Relaxed structures: YAgAl

One point defect at a time was put into YAgAl: Y vacancy (site 1 of 2); Y-on-Ag antisite. The perfect cell has 36 atoms. Its lattice was held, and the atoms relaxed.

A neutral Y-on-Ag antisite in YAgAl (P-6m2), 36-atom cell, relaxed in r2SCAN (doubtful: the result may have an error that comes from the set-up or the analysis):
{"group": "P31m", "cell": {"a": 7.982, "c": 14.116}, "sites": [["Ag", "1a", 0, 0, 0.1603], ["Ag", "1a", 0, 0, 0.375], ["Ag", "1a", 0, 0, 0.6113], ["Ag", "2b", "1/3", "2/3", 0.1308], ["Ag", "2b", "1/3", "2/3", 0.3767], ["Ag", "2b", "1/3", "2/3", 0.6219], ["Ag", "2b", "1/3", "2/3", 0.8583], ["Al", "3c", 0, 0.6664, 0.6348], ["Al", "3c", 0, 0.6725, 0.8546], ["Al", "3c", 0, 0.6738, 0.3629], ["Al", "3c", 0, 0.6826, 0.1301], ["Y", "1a", 0, 0, 0.9559], ["Y", "3c", 0, 0.3259, 0.7463], ["Y", "3c", 0, 0.3375, 0.4986], ["Y", "3c", 0, 0.3469, 0.2494], ["Y", "3c", 0, 0.3868, 0.9974]]}

A neutral Y-on-Ag antisite in YAgAl (P-6m2), 36-atom cell, relaxed in PBEsol (doubtful: the result may have an error that comes from the set-up or the analysis):
{"group": "P31m", "cell": {"a": 7.916, "c": 13.914}, "sites": [["Ag", "1a", 0, 0, 0.3926], ["Ag", "1a", 0, 0, 0.6211], ["Ag", "1a", 0, 0, 0.8302], ["Ag", "2b", "1/3", "2/3", 0.1437], ["Ag", "2b", "1/3", "2/3", 0.3775], ["Ag", "2b", "1/3", "2/3", 0.6238], ["Ag", "2b", "1/3", "2/3", 0.8691], ["Al", "3c", 0, 0.3147, 0.8732], ["Al", "3c", 0, 0.3245, 0.6346], ["Al", "3c", 0, 0.3248, 0.1443], ["Al", "3c", 0, 0.3325, 0.3675], ["Y", "1a", 0, 0, 0.0376], ["Y", "3c", 0, 0.6128, 0.0035], ["Y", "3c", 0, 0.6503, 0.751], ["Y", "3c", 0, 0.6598, 0.5015], ["Y", "3c", 0, 0.6743, 0.2544]]}
